Crystal record: Gd3Mn2Ge3 (Cmcm)

The starting structure is that of Y3Fe2Si3 (Cmcm), with Y replaced by Gd, Si replaced by Ge, and Fe replaced by Mn.

Method
VASP relaxed the atoms and the lattice in PBE+U, with PBE PAW potentials (Mn_pv, Ge_d, Gd), a 520 eV cutoff, Gaussian smearing of 0.1 eV, U = 6 eV on Gd f and 7×7×2 k-points along the computed cell's own vectors. The spins are collinear and spin–orbit coupling is left out, so no moment has an orbital part. An atom's moment is the part within a sphere round it, so the atoms' moments needn't add up to the cell's. In a test, such moments on V to Ni lay typically 0.2 to 0.4 μB from measured ordered moments. In a test, a search of spin orders like the one below ended with antiparallel spins for three in four known antiferromagnets, and with parallel ones for seven in eight ferromagnets.

Computing times, on virtual CPUs of a shared Intel Xeon server
Method | k-points | Work | Runs | Total CPU time
PBE+U (VASP) | 7×7×2 | 1 cell of 16 atoms, relaxed | 8 | 80 h
A total includes any relaxation, mostly from another method's geometry, and further runs for band edges, spin states, other properties or references, whose cells and meshes can differ.

The PBE+U formation energy is against the pure elements, each relaxed by the same method, and has no fitted corrections. In a test on known compounds, such values lay typically 0.05 eV per atom from measured enthalpies, and over 0.18 in one case of ten. It doesn't show whether the crystal is stable against other compounds.

Results
Net spin moment of the 16-atom cell: PBE+U gives 30.81 μB
Formation energy: PBE+U gives −0.582 eV/atom
Volume: PBE+U gives 21.10 Å³ per atom

In PBE+U the state given has antiparallel spins that don't cancel, and no gap or one of under 0.1 eV. Its spins started with sizes of 4 μB on Mn and 7 μB on Gd. The crystal was first relaxed from a start with the spin of Gd opposed to those of the 3d metals, and two other patterns of signs were then tried at that geometry. The first state is the one given. The nearest other had parallel spins, with a net moment of 55.08 μB for this cell, and lay 68 meV per atom of Gd or Mn above it. An order that wasn't tried may lie lower. The relaxation kept the symmetry of the atoms and their starting spins. Any distortions of under 0.02 Å were then averaged out.

Structure
The crystal is orthorhombic, Cmcm (No. 63), with a = 4.289 Å, b = 10.991 Å, c = 14.322 Å. These and the sites are of the conventional cell, and the computed one has 16 atoms.

Element | Site | Position | Spin moment in PBE+U (μB)
Mn | 8f | 0, 0.2156, 0.5903 | −3.33
Ge | 4c | 0, 0.6612, 1/4 | −0.02
Ge | 8f | 0, 0.3842, 0.0399 | 0.02
Gd | 4c | 0, 0.3610, 1/4 | 7.04
Gd | 8f | 0, 0.0757, 0.1129 | 6.96